Computed properties of TiMoGe (P4/nmm)

TiMoGe was built from TiTaGe (P4/nmm) by replacing Ta by Mo.

Method
Structure relaxed by r2SCAN in our DFT code. Relaxed separately: the hybrid HSE06 (our DFT code), PBEsol (our DFT code) and the machine-learned potential PET-OMAD-S.

Computing times, on virtual CPUs of a shared AMD EPYC server
Method | k-points | One run
r2SCAN (our DFT code) | 10×10×5 | 43 s on 1 CPU
r2SCAN (VASP) | 10×10×5 | not given
PBEsol (our DFT code) | 10×10×5 | 30 s on 1 CPU
r2SCAN+SOC (our DFT code) | 10×10×5 | 1.7 min on 1 CPU
mBEEF (VASP) | 10×10×5 | not given
HSE06 (our DFT code) | 8×8×4 | 81 s on 2 CPUs
PET-OMAD-S | n/a | under 1 s on 1 CPU
One run is the wall time to compute the 6-atom cell from scratch, at fixed geometry with those k-points, plus any analysis of its bands, orbitals and charges, which differs between methods.

A machine-learned potential finds that this structure, once disturbed, distorts and gains at least 41 meV per atom. HSE06 tends to make a metal's bands too wide and its moments too large, so a GGA is often nearer to measurement. The density of states is a broadened average over interpolated bands, and can be 20% or more from the value at the Fermi level itself.

Structure
The crystal is tetragonal (P4/nmm). Its primitive cell in POSCAR format:
TiMoGe
1.0
3.5924 0 0
0 3.5924 0
0 0 7.1692
Ti Ge Mo
2 2 2
Direct
0 0 0
0.5 0.5 0
0.5 0 0.7294
0 0.5 0.2706
0.5 0 0.3618
0 0.5 0.6382

Properties
Property | Method and value
Formation energy (eV/atom) | r2SCAN gives −0.195, HSE06 gives −0.181, PBEsol gives −0.240, PET-OMAD-S gives −0.265
Volume per atom (Å³) | r2SCAN gives 15.42, HSE06 gives 15.25, PBEsol gives 15.11, PET-OMAD-S gives 15.09
Bulk modulus (GPa) | HSE06 gives 187
Density of states at E_F (states/eV per atom) | r2SCAN gives 0.77, HSE06 gives 0.53, PBEsol gives 0.86
Highest phonon at Γ (cm⁻¹) | PBEsol gives 396, PET-OMAD-S gives 384

It has no band gap in r2SCAN, and the states at the Fermi level are mainly Mo d and Ti d. It has none in HSE06 either.

Stability
At 0 K, HSE06 finds no imaginary vibration at the zone centre, though PET-OMAD-S finds it unstable against strain.